Cubic BaCaNiSbO6 from first principles

This crystal was derived from Ba2NiSbO6 (Fm-3m) by replacing 50% of the Ba by Ca in an ordered pattern.

The geometry is from r2SCAN (our DFT code, 500 eV cutoff) under symmetry constraints. Values from the hybrid HSE06 (our DFT code) and PBEsol (our DFT code) follow a separate relaxation.

Computing times, on virtual CPUs of a shared AMD EPYC server
Method | k-points | One run
r2SCAN (our DFT code) | 7×7×7 | 31 s on 1 CPU
r2SCAN (VASP) | 7×7×7 | not given
PBEsol (our DFT code) | 7×7×7 | 23 s on 1 CPU
TM (VASP) | 7×7×7 | not given
TPSS (VASP) | 7×7×7 | not given
HSE06 (our DFT code) | 7×7×7 | 42 s on 6 CPUs
HSE12 (our DFT code) | 7×7×7 | 40 s on 6 CPUs
PBEsol+DMFT (w2dynamics) | 12×12×12 | not given
One run is the wall time to compute the 10-atom cell from scratch, at fixed geometry with those k-points, plus any analysis of its bands, orbitals and charges, which differs between methods. DMFT's k-points and times are for primitive cells, which can have fewer atoms, and one run covers its bands and all the iterations of its loop.

A machine-learned potential finds that this structure, once disturbed, distorts and gains at least 36 meV per atom. The properties listed below are for a state with no moment on Ni. HSE06 tends to make a metal's bands too wide and its moments too large, so a GGA is often nearer to measurement. The density of states is a broadened average over interpolated bands, and can be 20% or more from the value at the Fermi level itself. A review of the runs doubts the density of states from PBEsol (our DFT code), BLYP (Quantum ESPRESSO) and PBEsol (SIESTA), as the average over energy may be far from the value at the Fermi level itself, and can even change the other way.

data_BaCaNiSbO6
_symmetry_space_group_name_H-M 'F-43m'
_symmetry_Int_Tables_number 216
_cell_length_a 7.869
_cell_length_b 7.869
_cell_length_c 7.869
_cell_angle_alpha 90
_cell_angle_beta 90
_cell_angle_gamma 90
loop_
_atom_site_label
_atom_site_fract_x
_atom_site_fract_y
_atom_site_fract_z
O1 0 0 0.2473
Ni1 0 0 0
Sb1 0 0 0.5
Ca1 0.25 0.25 0.75
Ba1 0.25 0.25 0.25

Property | r2SCAN | HSE06 | PBEsol
Formation energy (eV/atom) | −2.043 | −1.825 | −1.889
Volume per atom (Å³) | 12.18 | 12.09 | 12.08
Density of states within 0.4 eV of E_F (states/eV per atom) | 0.16 | 0.13 | 0.25

It has no band gap in r2SCAN, and the states at the Fermi level are mainly Ni d and O p. It has none in HSE06 or HSE12 either. Local-orbital PBEsol in the program SIESTA disagrees on the density of states within 0.4 eV of E_F, giving 0.43 states/eV per atom. BLYP in the program Quantum ESPRESSO disagrees on the volume per atom, giving 13.19 Å³. Dynamical mean-field theory (PBEsol+DMFT in w2dynamics; U = 8.9 eV and J = 0.93 eV on Ni d; a static U of 8 eV on O p and 2 eV on Sb p) describes the paramagnet at 600 K. Such results depend on U and J, and some true Mott insulators stay metals. The paramagnet is a Fermi liquid. It has a mass enhancement of 2.3 and no large unscreened d moment.

At 0 K, r2SCAN finds it unstable, with imaginary vibration at the zone centre (down to 147i cm⁻¹).